Relaxed structures: Mg4Sn3Se5Te2

In Mg4Sn3Se5Te2, every Sn atom was replaced by Zn, Ge or Cd. Each began in the structure of Mg4Sn3Se5Te2, and the atoms and the lattice relaxed within its symmetry.

Mg4Sn3Se5Te2 (R3m), relaxed in r2SCAN (VASP):
{"group": "R3m", "cell": {"a": 4.118, "c": 71.573}, "sites": [["Mg", "3a", 0, 0, 0.0039], ["Mg", "3a", 0, 0, 0.1396], ["Mg", "3a", 0, 0, 0.2886], ["Mg", "3a", 0, 0, 0.7132], ["Se", "3a", 0, 0, 0.0671], ["Se", "3a", 0, 0, 0.3585], ["Se", "3a", 0, 0, 0.4936], ["Se", "3a", 0, 0, 0.7856], ["Se", "3a", 0, 0, 0.9348], ["Sn", "3a", 0, 0, 0.4263], ["Sn", "3a", 0, 0, 0.5756], ["Sn", "3a", 0, 0, 0.8528], ["Te", "3a", 0, 0, 0.2142], ["Te", "3a", 0, 0, 0.6462]]}

Mg4Sn3Se5Te2 (R3m), relaxed in PBEsol (VASP):
{"group": "R3m", "cell": {"a": 4.094, "c": 70.799}, "sites": [["Mg", "3a", 0, 0, 0.004], ["Mg", "3a", 0, 0, 0.1396], ["Mg", "3a", 0, 0, 0.2884], ["Mg", "3a", 0, 0, 0.7134], ["Se", "3a", 0, 0, 0.0674], ["Se", "3a", 0, 0, 0.3586], ["Se", "3a", 0, 0, 0.4937], ["Se", "3a", 0, 0, 0.7856], ["Se", "3a", 0, 0, 0.9344], ["Sn", "3a", 0, 0, 0.4264], ["Sn", "3a", 0, 0, 0.5755], ["Sn", "3a", 0, 0, 0.8528], ["Te", "3a", 0, 0, 0.2141], ["Te", "3a", 0, 0, 0.6461]]}

Mg4Zn3Se5Te2 (R3m), unstable to distortion according to a learned potential, relaxed in PBEsol (VASP):
{"group": "R3m", "cell": {"a": 3.876, "c": 67.238}, "sites": [["Mg", "3a", 0, 0, 0.0043], ["Mg", "3a", 0, 0, 0.1415], ["Mg", "3a", 0, 0, 0.2828], ["Mg", "3a", 0, 0, 0.7175], ["Se", "3a", 0, 0, 0.0741], ["Se", "3a", 0, 0, 0.3604], ["Se", "3a", 0, 0, 0.4986], ["Se", "3a", 0, 0, 0.7845], ["Se", "3a", 0, 0, 0.9265], ["Te", "3a", 0, 0, 0.2125], ["Te", "3a", 0, 0, 0.6436], ["Zn", "3a", 0, 0, 0.4296], ["Zn", "3a", 0, 0, 0.5709], ["Zn", "3a", 0, 0, 0.8534]]}

Mg4Ge3Se5Te2 (R3m), relaxed in PBEsol (VASP):
{"group": "R3m", "cell": {"a": 3.992, "c": 68.06}, "sites": [["Ge", "3a", 0, 0, 0.1462], ["Ge", "3a", 0, 0, 0.4273], ["Ge", "3a", 0, 0, 0.5719], ["Mg", "3a", 0, 0, 0.2845], ["Mg", "3a", 0, 0, 0.7147], ["Mg", "3a", 0, 0, 0.859], ["Mg", "3a", 0, 0, 0.9963], ["Se", "3a", 0, 0, 0.0702], ["Se", "3a", 0, 0, 0.2147], ["Se", "3a", 0, 0, 0.5034], ["Se", "3a", 0, 0, 0.6404], ["Se", "3a", 0, 0, 0.9289], ["Te", "3a", 0, 0, 0.3556], ["Te", "3a", 0, 0, 0.7868]]}

Mg4Cd3Se5Te2 (R3m), relaxed in PBEsol (VASP):
{"group": "R3m", "cell": {"a": 3.992, "c": 68.924}, "sites": [["Cd", "3a", 0, 0, 0.4279], ["Cd", "3a", 0, 0, 0.5735], ["Cd", "3a", 0, 0, 0.8528], ["Mg", "3a", 0, 0, 0.0041], ["Mg", "3a", 0, 0, 0.1403], ["Mg", "3a", 0, 0, 0.2859], ["Mg", "3a", 0, 0, 0.7154], ["Se", "3a", 0, 0, 0.0707], ["Se", "3a", 0, 0, 0.3596], ["Se", "3a", 0, 0, 0.4958], ["Se", "3a", 0, 0, 0.7849], ["Se", "3a", 0, 0, 0.9307], ["Te", "3a", 0, 0, 0.2132], ["Te", "3a", 0, 0, 0.645]]}

Mg4Ge3Se5Te2 (R3m), held on the lattice of Mg4Sn3Se5Te2, relaxed in r2SCAN (VASP):
{"group": "R3m", "cell": {"a": 4.118, "c": 71.562}, "sites": [["Ge", "3a", 0, 0, 0.146], ["Ge", "3a", 0, 0, 0.4272], ["Ge", "3a", 0, 0, 0.5719], ["Mg", "3a", 0, 0, 0.2847], ["Mg", "3a", 0, 0, 0.7144], ["Mg", "3a", 0, 0, 0.8589], ["Mg", "3a", 0, 0, 0.9965], ["Se", "3a", 0, 0, 0.0699], ["Se", "3a", 0, 0, 0.2146], ["Se", "3a", 0, 0, 0.5036], ["Se", "3a", 0, 0, 0.6407], ["Se", "3a", 0, 0, 0.9293], ["Te", "3a", 0, 0, 0.3556], ["Te", "3a", 0, 0, 0.7867]]}

Mg4Ge3Se5Te2 (R3m), held on the lattice of Mg4Sn3Se5Te2, relaxed in PBEsol (VASP):
{"group": "R3m", "cell": {"a": 4.095, "c": 70.764}, "sites": [["Ge", "3a", 0, 0, 0.1461], ["Ge", "3a", 0, 0, 0.4274], ["Ge", "3a", 0, 0, 0.5718], ["Mg", "3a", 0, 0, 0.2845], ["Mg", "3a", 0, 0, 0.7148], ["Mg", "3a", 0, 0, 0.8589], ["Mg", "3a", 0, 0, 0.9965], ["Se", "3a", 0, 0, 0.0704], ["Se", "3a", 0, 0, 0.2147], ["Se", "3a", 0, 0, 0.5032], ["Se", "3a", 0, 0, 0.6405], ["Se", "3a", 0, 0, 0.9288], ["Te", "3a", 0, 0, 0.3557], ["Te", "3a", 0, 0, 0.7868]]}
